Crystal record: PbHg2ZnSe4 (R3m)

PbHg2ZnSe4 was modelled from PbHg2ZnS4 (R3m; itself made from HgZnS2 by substitution) by replacing S by Se.

VASP relaxed the cell in HSE06, with PBE PAW potentials (Zn, Se, Hg, Pb_d), a 450 eV cutoff, Gaussian smearing of 0.02 eV, 25% exact exchange screened at 0.2 1/Å, and energies, forces and stresses corrected to twice the k-points along each axis by r2SCAN's change. That geometry also served for rev-vdW-DF2+U (VASP; U = 5 eV on Zn d). A copy was also relaxed with r2SCAN (VASP).

Computing times, on virtual CPUs of a shared Intel Xeon server
Method | k-points | One run
HSE06 (VASP) | 4×4×4 | 15 min on 16 CPUs
r2SCAN (VASP) | 7×7×7 | 5.2 min on 4 CPUs
rev-vdW-DF2+U (VASP) | 7×7×7 | 4 min on 1 CPU
TPSS (VASP) | 7×7×7 | 18 min on 2 CPUs
mBEEF (VASP) | 7×7×7 | 9.6 min on 2 CPUs
PBEsol0 (VASP) | 4×4×4 | 10 min on 16 CPUs
One run is the wall time to compute the 8-atom cell from scratch, at fixed geometry with those k-points, plus any analysis of its bands, orbitals and charges, which differs between methods. Semilocal runs correct the energies, forces and stresses of HSE06 (VASP) for a coarse k-mesh, and a single run's time leaves them out.

A machine-learned potential finds that this structure, once disturbed, distorts and gains at least 43 meV per atom. Spin-orbit coupling is left out of the properties listed below, though the crystal holds Hg and Pb. The HSE06 k-mesh is coarse, which can put its gap about 0.05 eV off.

data_PbHg2ZnSe4
_symmetry_space_group_name_H-M 'R3m'
_symmetry_Int_Tables_number 160
_cell_length_a 4.293
_cell_length_b 4.293
_cell_length_c 45.165
_cell_angle_alpha 90
_cell_angle_beta 90
_cell_angle_gamma 120
loop_
_atom_site_label
_atom_site_fract_x
_atom_site_fract_y
_atom_site_fract_z
Se1 0 0 0.9307
Se2 0 0 0.6787
Se3 0 0 0.4478
Se4 0 0 0.1944
Zn1 0 0 0.2501
Hg1 0 0 0.9909
Hg2 0 0 0.5083
Pb1 0 0 0.749

At 0 K, the machine-learned potential PET-OMAD-S finds a vibration that is very soft or unstable.

Band gap (eV): HSE06 gives 0.87, r2SCAN gives 0.40, rev-vdW-DF2+U gives 0.04
Formation energy (eV/atom): HSE06 gives −0.431, r2SCAN gives −0.399
Volume per atom (Å³): HSE06 gives 30.03, r2SCAN gives 29.89
Harmonic-mean electron mass (m_e): r2SCAN gives 0.096

In HSE06 the gap is nearly direct; the valence edge is mainly Se p. The hybrid PBEsol0 in the program VASP disagrees on the band gap, giving 1.42 eV.